IrCu3 (Pmmm)

This crystal was modelled from IrRh3 (Pmmm) by replacing Rh by Cu.

Structure relaxed by r2SCAN in our DFT code. Relaxed separately: the hybrid HSE06 (our DFT code).

Computing times, on virtual CPUs of a shared AMD EPYC server
Method | k-points | One run
r2SCAN (our DFT code) | 14×10×7 | 34 s on 1 CPU
r2SCAN+SOC (our DFT code) | 14×10×7 | 86 s on 1 CPU
OFR2 (VASP) | 14×10×7 | not given
HSE06 (our DFT code) | 11×8×6 | 30 s on 4 CPUs
One run is the wall time to compute the 4-atom cell from scratch, at fixed geometry with those k-points, plus any analysis of its bands, orbitals and charges, which differs between methods.

The plasma energy is the unscreened one, from the bands' slopes on the Fermi surface, which was sampled on a fine grid of its own, and not on the k-mesh. It is not the plasmon's energy, which is shifted by transitions between bands. Among metals that have been measured, Drude fits to optical data mostly come within 10% of such values for simple and noble metals. They are up to about 40% lower for transition metals and their compounds, and lower still for strongly correlated ones. The mean over directions is a root mean square. Spin-orbit coupling can matter with Ir: in tests on metals with 5d elements, it lowered the plasma energy by 5% typically and 17% at most. The resistivity is only the part that phonons cause in a perfect, ordered crystal, by the Boltzmann equation with harmonic phonons and no thermal expansion. In tests, half of 74 compounds measured 1.1 to 2 times r2SCAN's value, or 1.2 to 2.1 times PBEsol's, in part from their defects. A quarter measured more, carbides often several times as much, and a few about a third less than was computed. Spin-orbit coupling is left out, and can matter with Ir: in tests with Ta, W, Re, Ir and Pt, leaving it out put the resistivity 4 to 36% low. The mean over directions is the inverse of the mean conductivity, and is near a polycrystal's value. HSE06 tends to make a metal's bands too wide and its moments too large, so a GGA is often nearer to measurement.

{"space_group": "Pmmm (No. 47)", "abc_angstrom": [2.541, 3.735, 5.205], "angles": [90, 90, 90], "sites": [["Cu", "1a", 0, 0, 0], ["Cu", "2t", 0.5, 0.5, 0.2424], ["Ir", "1c", 0, 0, 0.5]]}

Method | Formation energy (eV/atom) | Volume per atom (Å³) | Resistivity from phonons at 300 K (mean over directions), in μΩ cm | Drude plasma energy (mean over directions), in eV
r2SCAN | 0.117 | 12.35 | 10.1 | 6.42
HSE06 | 0.141 | 12.67 | n/a | n/a

It has no band gap in r2SCAN, and the states at the Fermi level are mainly Ir d and Cu d. It has none in HSE06 either.

At 0 K, r2SCAN finds no imaginary vibration in a supercell of 160 atoms, though the machine-learned potential PET-OMAD-S finds a vibration that is very soft or unstable. In r2SCAN it is unstable against its elements.